Relaxed structures: Hg3ZnSe2Te2

One point defect at a time was put into Hg3ZnSe2Te2: Zn vacancy; Hg vacancy (site 1 of 3); Hg vacancy (site 2 of 3). The perfect cell has 32 atoms. Its lattice was held, and the atoms relaxed.

Hg3ZnSe2Te2 (Pm), relaxed in vdW-DF3-opt2 (Quantum ESPRESSO):
{"group": "Pm", "cell": {"a": 7.696, "b": 4.415, "c": 7.741, "beta": 109.68}, "sites": [["Hg", "1a", 0.4946, 0, 0.5089], ["Hg", "1a", 0.9825, 0, 0.9682], ["Hg", "1b", 0.5108, 0.5, 0.9927], ["Se", "1a", 0.8813, 0, 0.6049], ["Se", "1b", 0.3568, 0.5, 0.6263], ["Te", "1a", 0.3711, 0, 0.1246], ["Te", "1b", 0.8934, 0.5, 0.1515], ["Zn", "1b", 0.0095, 0.5, 0.5228]]}

Hg3ZnSe2Te2 (Pm), relaxed in HSE06 (our DFT code):
{"group": "Pm", "cell": {"a": 7.682, "b": 4.418, "c": 7.709, "beta": 109.65}, "sites": [["Hg", "1a", 0.4999, 0, 0.5097], ["Hg", "1a", 0.9885, 0, 0.978], ["Hg", "1b", 0.5032, 0.5, 0.9872], ["Se", "1a", 0.8832, 0, 0.6123], ["Se", "1b", 0.3587, 0.5, 0.6218], ["Te", "1a", 0.3737, 0, 0.1252], ["Te", "1b", 0.8851, 0.5, 0.1457], ["Zn", "1b", 0.0077, 0.5, 0.5201]]}

Hg3ZnSe2Te2 (Pm), relaxed in LDA (CP2K):
{"group": "Pm", "cell": {"a": 7.547, "b": 4.341, "c": 7.589, "beta": 109.53}, "sites": [["Hg", "1a", 0.5034, 0, 0.5136], ["Hg", "1a", 0.9869, 0, 0.9756], ["Hg", "1b", 0.502, 0.5, 0.9849], ["Se", "1a", 0.8844, 0, 0.6099], ["Se", "1b", 0.3564, 0.5, 0.6203], ["Te", "1a", 0.3736, 0, 0.1271], ["Te", "1b", 0.8863, 0.5, 0.1489], ["Zn", "1b", 0.007, 0.5, 0.5198]]}

A neutral Zn vacancy in Hg3ZnSe2Te2 (Pm), 32-atom cell, relaxed in r2SCAN (our DFT code):
31
Lattice="5.0982 0 7.2475 -7.6775 8.8038 0.0213 -7.6775 -8.8038 0.0213" pbc="T T T"
Te -5.099 -4.342 0.912
Te -12.777 -0.06 0.933
Te -5.173 0.125 0.942
Te -5.173 4.277 0.942
Te -8.939 2.201 1.042
Te -8.96 -2.227 1.101
Te -1.282 -2.175 1.079
Te -1.223 2.201 1.351
Hg -5.064 -8.624 3.728
Hg -5.064 -4.582 3.728
Zn -1.39 -2.264 3.84
Hg -5.115 -0.194 3.787
Zn -8.865 2.201 3.785
Hg -5.115 4.596 3.787
Zn -9.068 -2.138 3.862
Se -2.542 -0.181 4.416
Se -2.542 4.583 4.416
Se -2.415 -4.48 4.483
Se -6.61 -2.302 4.491
Se 1.067 -2.1 4.469
Se -10.092 0.078 4.504
Se -6.471 2.201 4.46
Se 1.156 2.201 4.52
Hg -2.648 -0.059 7.006
Hg -2.648 4.461 7.006
Hg -6.392 -2.353 7.136
Hg 1.286 -2.049 7.114
Hg -6.412 2.201 7.106
Hg 1.613 2.201 7.064
Hg -2.66 -8.655 7.151
Hg -2.66 -4.55 7.151

A neutral Zn vacancy in Hg3ZnSe2Te2 (Pm), 32-atom cell, relaxed in PBEsol (our DFT code):
31
Lattice="5.0543 0 7.1871 -7.6038 8.7436 0.0159 -7.6038 -8.7436 0.0159" pbc="T T T"
Te -5.052 -4.316 0.913
Te -12.656 -0.056 0.929
Te -5.121 0.125 0.925
Te -5.121 4.247 0.925
Te -8.844 2.186 1.023
Te -8.871 -2.209 1.081
Te -1.268 -2.163 1.065
Te -1.21 2.186 1.366
Hg -5.03 -8.59 3.713
Hg -5.03 -4.525 3.713
Hg -5.058 -0.16 3.739
Zn -8.791 2.186 3.745
Hg -5.058 4.532 3.739
Zn -1.374 -2.247 3.801
Zn -8.978 -2.125 3.817
Se -2.401 -4.446 4.447
Se -6.525 -2.272 4.44
Se 1.079 -2.1 4.424
Se -2.494 -0.152 4.357
Se -6.399 2.186 4.42
Se -2.494 4.523 4.357
Se -10.005 0.074 4.463
Se 1.136 2.186 4.478
Hg -2.616 -0.061 6.932
Hg -2.616 4.433 6.932
Hg 1.269 -2.051 7.048
Hg -6.345 2.186 7.048
Hg 1.598 2.186 7.009
Hg -2.629 -8.597 7.092
Hg -2.629 -4.518 7.092
Hg -6.335 -2.321 7.064

A neutral Zn vacancy in Hg3ZnSe2Te2 (Pm), 32-atom cell, relaxed in vdW-DF3-opt2 (Quantum ESPRESSO):
31
Lattice="5.1099 0 7.2742 -7.6956 8.8309 0.0218 -7.6956 -8.8309 0.0218" pbc="T T T"
Te -5.107 -4.337 0.919
Te -12.803 -0.078 0.94
Te -5.183 0.173 0.946
Te -5.183 4.243 0.946
Te -8.97 -2.212 1.113
Te -1.274 -2.203 1.091
Te -8.966 2.208 1.057
Te -1.21 2.208 1.461
Hg -5.114 -8.65 3.745
Hg -5.114 -4.596 3.745
Hg -5.114 -0.189 3.799
Zn -8.895 2.208 3.809
Hg -5.114 4.604 3.799
Zn -1.41 -2.274 3.863
Zn -9.105 -2.141 3.885
Se -2.504 -0.128 4.388
Se -2.504 4.543 4.388
Se -2.446 -4.497 4.514
Se -6.627 -2.299 4.501
Se 1.069 -2.116 4.48
Se -10.142 0.081 4.535
Se -6.484 2.208 4.471
Se 1.086 2.208 4.546
Hg -2.649 -0.044 6.994
Hg -2.649 4.46 6.994
Hg 1.291 -2.018 7.134
Hg -6.442 2.208 7.124
Hg 1.72 2.208 7.06
Hg -2.678 -8.675 7.195
Hg -2.678 -4.572 7.195
Hg -6.405 -2.398 7.156

A neutral Zn vacancy in Hg3ZnSe2Te2 (Pm), 32-atom cell, relaxed in HSE06 (our DFT code):
31
Lattice="5.1056 0 7.2487 -7.6818 8.8366 0.0166 -7.6818 -8.8366 0.0166" pbc="T T T"
Te -5.106 -4.374 0.91
Te -12.788 -0.044 0.927
Te -5.157 0.104 0.928
Te -5.157 4.314 0.928
Te -8.921 2.209 1.016
Te -8.963 -2.23 1.072
Te -1.281 -2.189 1.055
Te -1.25 2.209 1.291
Hg -5.065 -8.679 3.742
Hg -5.065 -4.576 3.742
Zn -1.391 -2.267 3.835
Hg -5.129 -0.168 3.787
Zn -8.881 2.209 3.779
Hg -5.129 4.586 3.787
Zn -9.073 -2.151 3.852
Se -2.568 -0.185 4.421
Se -2.568 4.603 4.421
Se -2.434 -4.491 4.491
Se -6.592 -2.299 4.49
Se 1.09 -2.119 4.473
Se -10.116 0.073 4.508
Se -6.468 2.209 4.474
Se 1.185 2.209 4.488
Hg -2.616 -0.053 7.006
Hg 1.57 2.209 7.044
Hg -2.616 4.472 7.006
Hg -6.393 -2.323 7.137
Hg 1.289 -2.095 7.12
Hg -6.389 2.209 7.126
Hg -2.645 -8.713 7.169
Hg -2.645 -4.542 7.169

A neutral Zn vacancy in Hg3ZnSe2Te2 (Pm), 32-atom cell, relaxed in LDA (CP2K):
31
Lattice="5.021 0 7.1451 -7.5474 8.6827 0.0113 -7.5474 -8.6827 0.0113" pbc="T T T"
Te -5.025 -4.285 0.912
Te -12.572 -0.056 0.923
Te -5.072 0.123 0.921
Te -5.072 4.218 0.921
Te -8.784 2.171 1.015
Te -8.804 -2.186 1.07
Te -1.257 -2.155 1.058
Te -1.216 2.171 1.391
Hg -4.99 -8.542 3.705
Hg -4.99 -4.482 3.705
Hg -5.007 -0.141 3.728
Zn -8.734 2.171 3.713
Hg -5.007 4.483 3.728
Zn -1.361 -2.23 3.771
Zn -8.908 -2.112 3.782
Se -2.45 -0.131 4.317
Se -2.45 4.472 4.317
Se -2.382 -4.413 4.42
Se -6.47 -2.249 4.397
Se 1.078 -2.092 4.386
Se -9.93 0.072 4.431
Se -6.352 2.171 4.385
Se 1.107 2.171 4.433
Hg -2.582 -0.05 6.881
Hg 1.59 2.171 6.947
Hg -2.582 4.391 6.881
Hg -2.617 -8.535 7.049
Hg -2.617 -4.489 7.049
Hg -6.286 -2.294 7.002
Hg 1.261 -2.047 6.991
Hg -6.305 2.171 6.997

A neutral Hg vacancy (site 1 of 3) in Hg3ZnSe2Te2 (Pm), 32-atom cell, relaxed in r2SCAN (our DFT code):
31
Lattice="5.0982 0 7.2475 -7.6775 8.8038 0.0213 -7.6775 -8.8038 0.0213" pbc="T T T"
Te -13.4 0 0.845
Te -5.098 -4.291 0.937
Te -5.106 0 0.937
Te -5.098 4.291 0.937
Te -9.071 -2.213 1.046
Te -9.071 2.213 1.046
Te -1.065 -1.971 1.094
Te -1.065 1.971 1.094
Hg -12.417 0 3.427
Hg -5.179 -4.425 3.772
Zn -1.247 -2.256 3.791
Zn -8.989 -2.11 3.774
Hg -5.121 0 3.759
Zn -8.989 2.11 3.774
Zn -1.247 2.256 3.791
Hg -5.179 4.425 3.772
Se -2.455 -4.422 4.468
Se -6.58 -2.18 4.547
Se 1.189 -2.153 4.492
Se -2.428 0 4.462
Se -6.58 2.18 4.547
Se 1.189 2.153 4.492
Se -2.455 4.422 4.468
Se -10.09 0 4.583
Hg 1.542 -2.13 7.113
Hg -2.632 0 7.123
Hg 1.542 2.13 7.113
Hg -2.66 -4.478 7.16
Hg -2.66 4.478 7.16
Hg -6.6 -2.095 7.251
Hg -6.6 2.095 7.251

A neutral Hg vacancy (site 1 of 3) in Hg3ZnSe2Te2 (Pm), 32-atom cell, relaxed in PBEsol (our DFT code):
31
Lattice="5.0543 0 7.1871 -7.6038 8.7436 0.0159 -7.6038 -8.7436 0.0159" pbc="T T T"
Te -13.303 0 0.818
Te -5.034 -4.271 0.921
Te -5.052 0 0.926
Te -5.034 4.271 0.921
Te -8.99 -2.2 1.021
Te -8.99 2.2 1.021
Te -1.012 -1.915 1.063
Te -1.012 1.915 1.063
Hg -12.432 0 3.469
Hg -5.088 -4.378 3.737
Zn -1.226 -2.224 3.739
Zn -8.92 -2.087 3.727
Hg -5.073 0 3.732
Zn -8.92 2.087 3.727
Zn -1.226 2.224 3.739
Hg -5.088 4.378 3.737
Se -2.419 -4.386 4.429
Se -2.406 0 4.421
Se -2.419 4.386 4.429
Se -6.509 -2.17 4.488
Se 1.2 -2.15 4.461
Se -10.031 0 4.526
Se -6.509 2.17 4.488
Se 1.2 2.15 4.461
Hg -2.621 -4.447 7.111
Hg 1.534 -2.117 7.078
Hg -2.601 0 7.067
Hg 1.534 2.117 7.078
Hg -2.621 4.447 7.111
Hg -6.541 -2.065 7.165
Hg -6.541 2.065 7.165

A neutral Hg vacancy (site 1 of 3) in Hg3ZnSe2Te2 (Pm), 32-atom cell, relaxed in vdW-DF3-opt2 (Quantum ESPRESSO):
31
Lattice="5.1099 0 7.2742 -7.6956 8.8309 0.0218 -7.6956 -8.8309 0.0218" pbc="T T T"
Te -13.486 0 0.824
Te -5.099 -4.283 0.936
Te -5.116 0 0.946
Te -5.099 4.283 0.936
Te -9.105 -2.219 1.065
Te -1.021 -1.921 1.084
Te -1.021 1.921 1.084
Te -9.105 2.219 1.065
Hg -12.507 0 3.464
Hg -5.167 -4.43 3.792
Zn -1.249 -2.257 3.79
Zn -9.025 -2.1 3.798
Hg -5.132 0 3.793
Zn -9.025 2.1 3.798
Zn -1.249 2.257 3.79
Hg -5.167 4.43 3.792
Se -2.451 -4.432 4.483
Se 1.2 -2.155 4.494
Se -2.43 0 4.475
Se 1.2 2.155 4.494
Se -2.451 4.432 4.483
Se -6.6 -2.19 4.561
Se -10.146 0 4.646
Se -6.6 2.19 4.561
Hg 1.568 -2.121 7.128
Hg -2.643 0 7.148
Hg 1.568 2.121 7.128
Hg -2.669 -4.491 7.196
Hg -2.669 4.491 7.196
Hg -6.634 -2.102 7.274
Hg -6.634 2.102 7.274

A neutral Hg vacancy (site 1 of 3) in Hg3ZnSe2Te2 (Pm), 32-atom cell, relaxed in HSE06 (our DFT code):
31
Lattice="5.1056 0 7.2487 -7.6818 8.8366 0.0166 -7.6818 -8.8366 0.0166" pbc="T T T"
Hg -11.667 -2.048 0.045
Hg -11.667 2.048 0.045
Te -13.432 0 0.845
Te -5.103 -4.35 0.925
Te -5.138 0 0.905
Te -5.103 4.35 0.925
Te -9.05 -2.225 1.023
Te -9.05 2.225 1.023
Te -1.065 -1.99 1.059
Te -1.065 1.99 1.059
Hg -12.449 0 3.441
Hg -5.146 0 3.732
Hg -5.216 -4.423 3.785
Zn -1.242 -2.259 3.78
Zn -8.986 -2.116 3.767
Zn -8.986 2.116 3.767
Zn -1.242 2.259 3.78
Hg -5.216 4.423 3.785
Se -2.474 -4.438 4.446
Se -2.454 0 4.442
Se -2.474 4.438 4.446
Se 1.204 -2.176 4.514
Se 1.204 2.176 4.514
Se -6.561 -2.179 4.56
Se -10.104 0 4.56
Se -6.561 2.179 4.56
Hg -2.609 -4.463 7.128
Hg -2.632 0 7.092
Hg -2.609 4.463 7.128
Hg 1.53 -2.152 7.166
Hg 1.53 2.152 7.166

A neutral Hg vacancy (site 1 of 3) in Hg3ZnSe2Te2 (Pm), 32-atom cell, relaxed in LDA (CP2K):
31
Lattice="5.021 0 7.1451 -7.5474 8.6827 0.0113 -7.5474 -8.6827 0.0113" pbc="T T T"
Te -13.181 0 0.812
Te -4.998 -4.246 0.916
Te -5.023 0 0.928
Te -4.998 4.246 0.916
Te -8.919 -2.183 1.022
Te -1.017 -1.898 1.044
Te -1.017 1.898 1.044
Te -8.919 2.183 1.022
Hg -12.358 0 3.484
Hg -5.029 -4.346 3.723
Zn -1.223 -2.211 3.694
Zn -8.854 -2.068 3.709
Hg -5.02 0 3.729
Zn -8.854 2.068 3.709
Zn -1.223 2.211 3.694
Hg -5.029 4.346 3.723
Se -2.389 -4.359 4.4
Se 1.188 -2.135 4.419
Se -2.379 0 4.386
Se 1.188 2.135 4.419
Se -2.389 4.359 4.4
Se -6.453 -2.159 4.451
Se -9.95 0 4.52
Se -6.453 2.159 4.451
Hg 1.502 -2.102 7.019
Hg -2.582 0 7.01
Hg 1.502 2.102 7.019
Hg -2.597 -4.412 7.06
Hg -6.478 -2.052 7.101
Hg -6.478 2.052 7.101
Hg -2.597 4.412 7.06

A neutral Hg vacancy (site 2 of 3) in Hg3ZnSe2Te2 (Pm), 32-atom cell, relaxed in r2SCAN (our DFT code):
31
Lattice="5.0982 0 7.2475 -7.6775 8.8038 0.0213 -7.6775 -8.8038 0.0213" pbc="T T T"
Hg -3.8 -2.13 0.047
Hg -11.477 -2.272 0.068
Te -4.821 0.36 0.847
Te -4.821 4.042 0.847
Te -5.19 -4.408 0.929
Te -12.867 0.007 0.95
Te -1.662 2.201 1.012
Te -8.849 -2.133 1.099
Te -8.878 2.201 1.083
Te -8.849 6.535 1.099
Hg -5.271 -0.099 3.55
Hg -5.271 4.501 3.55
Hg 2.396 0.166 3.729
Zn -1.219 2.201 3.688
Hg -5.281 -4.568 3.75
Zn -8.95 -2.2 3.84
Zn -1.273 -2.202 3.819
Zn -8.986 2.201 3.84
Se -2.509 -4.417 4.45
Se -2.436 -0.021 4.426
Se -2.436 4.423 4.426
Se -10.186 0.015 4.471
Se -6.561 2.201 4.493
Se -6.542 -2.21 4.586
Se 1.136 -2.192 4.565
Se 1.026 2.201 4.717
Hg -2.736 -8.692 7.129
Hg -2.736 -4.514 7.129
Hg -2.362 0.04 7.08
Hg -6.309 2.201 7.132
Hg -2.362 4.362 7.08

A neutral Hg vacancy (site 2 of 3) in Hg3ZnSe2Te2 (Pm), 32-atom cell, relaxed in PBEsol (our DFT code):
31
Lattice="5.0543 0 7.1871 -7.6038 8.7436 0.0159 -7.6038 -8.7436 0.0159" pbc="T T T"
Te -4.758 0.4 0.807
Te -4.758 3.971 0.807
Te -5.144 -4.358 0.921
Te -12.748 -0.014 0.937
Te -1.702 2.186 0.995
Te -8.8 -2.123 1.072
Te -8.815 2.186 1.068
Te -8.8 6.495 1.072
Hg -5.106 -0.045 3.544
Hg -5.106 4.417 3.544
Hg -5.212 -4.52 3.735
Hg 2.392 0.148 3.719
Zn -1.211 2.186 3.65
Zn -8.872 -2.166 3.787
Zn -1.268 -2.205 3.771
Zn -8.896 2.186 3.791
Se -2.493 -4.393 4.423
Se -10.097 0.021 4.439
Se -2.409 -0.022 4.409
Se -6.47 2.186 4.446
Se -2.409 4.394 4.409
Se -6.459 -2.171 4.491
Se 1.145 -2.201 4.475
Se 1.024 2.186 4.691
Hg -2.708 -8.628 7.094
Hg -2.708 -4.488 7.094
Hg -2.343 0.032 7.068
Hg -6.295 2.186 7.076
Hg -2.343 4.339 7.068
Hg -6.345 -2.278 7.175
Hg 1.259 -2.094 7.159

A neutral Hg vacancy (site 2 of 3) in Hg3ZnSe2Te2 (Pm), 32-atom cell, relaxed in vdW-DF3-opt2 (Quantum ESPRESSO):
31
Lattice="5.1099 0 7.2742 -7.6956 8.8309 0.0218 -7.6956 -8.8309 0.0218" pbc="T T T"
Hg -11.526 -2.283 0.033
Hg -3.831 -2.133 0.011
Te -4.802 0.418 0.807
Te -4.802 3.997 0.807
Te -5.213 -4.423 0.948
Te -12.908 0.007 0.97
Te -1.732 2.208 1.016
Te -8.885 -2.142 1.109
Te -8.905 2.208 1.1
Te -8.885 6.557 1.109
Hg -5.204 -0.071 3.562
Hg -5.204 4.486 3.562
Zn -1.223 2.208 3.698
Hg -5.295 -4.577 3.8
Zn -1.28 -2.221 3.831
Hg 2.401 0.161 3.778
Zn -8.975 -2.195 3.853
Zn -9.006 2.208 3.858
Se -2.442 -0.024 4.448
Se -2.442 4.439 4.448
Se -2.522 -4.435 4.467
Se -10.218 0.019 4.489
Se -6.562 2.208 4.495
Se -6.55 -2.195 4.576
Se 1.146 -2.221 4.555
Se 1.013 2.208 4.795
Hg -2.372 0.032 7.129
Hg -6.34 2.208 7.146
Hg -2.372 4.384 7.129
Hg -2.751 -8.709 7.16
Hg -2.751 -4.537 7.16

A neutral Hg vacancy (site 2 of 3) in Hg3ZnSe2Te2 (Pm), 32-atom cell, relaxed in HSE06 (our DFT code):
31
Lattice="5.1056 0 7.2487 -7.6818 8.8366 0.0166 -7.6818 -8.8366 0.0166" pbc="T T T"
Hg -3.824 -2.12 0.046
Hg -11.506 -2.299 0.062
Te -5.194 -4.409 0.914
Te -12.875 -0.009 0.931
Te -4.842 0.366 0.852
Te -4.842 4.052 0.852
Te -1.683 2.209 0.969
Te -8.872 -2.148 1.063
Te -8.896 2.209 1.051
Te -8.872 6.566 1.063
Hg -5.243 -0.071 3.575
Hg -5.243 4.489 3.575
Hg -5.261 -4.555 3.747
Hg 2.421 0.137 3.73
Zn -1.204 2.209 3.653
Zn -8.951 -2.21 3.82
Zn -1.269 -2.208 3.803
Zn -8.985 2.209 3.817
Se -2.437 -0.019 4.441
Se -2.437 4.437 4.441
Se -2.514 -4.435 4.461
Se -10.196 0.016 4.478
Se -6.539 2.209 4.512
Se -6.517 -2.212 4.572
Se 1.165 -2.206 4.556
Se 1.077 2.209 4.659
Hg -2.732 -8.725 7.149
Hg -2.732 -4.53 7.149
Hg -2.374 0.037 7.101
Hg -2.374 4.382 7.101
Hg -6.347 2.209 7.166

A neutral Hg vacancy (site 2 of 3) in Hg3ZnSe2Te2 (Pm), 32-atom cell, relaxed in LDA (CP2K):
31
Lattice="5.021 0 7.1451 -7.5474 8.6827 0.0113 -7.5474 -8.6827 0.0113" pbc="T T T"
Te -4.732 0.392 0.793
Te -4.732 3.95 0.793
Te -5.106 -4.328 0.931
Te -12.653 -0.014 0.942
Te -1.672 2.171 0.995
Te -8.747 -2.11 1.059
Te -8.761 2.171 1.055
Te -8.747 6.451 1.059
Hg -5.043 -0.037 3.535
Hg -5.043 4.378 3.535
Zn -1.19 2.171 3.627
Hg -5.156 -4.487 3.741
Zn -1.263 -2.188 3.74
Hg 2.392 0.146 3.73
Zn -8.81 -2.153 3.752
Zn -8.827 2.171 3.753
Se -2.466 -4.361 4.393
Se -6.411 -2.155 4.444
Se 1.136 -2.187 4.433
Se -10.013 0.02 4.404
Se -2.388 -0.019 4.377
Se -6.417 2.171 4.404
Se -2.388 4.36 4.377
Se 1.019 2.171 4.69
Hg -2.675 -8.574 7.042
Hg -2.675 -4.45 7.042
Hg -2.333 0.029 7.02
Hg -6.262 2.171 7.016
Hg -2.333 4.312 7.02
Hg -6.305 -2.255 7.099
Hg 1.243 -2.086 7.088
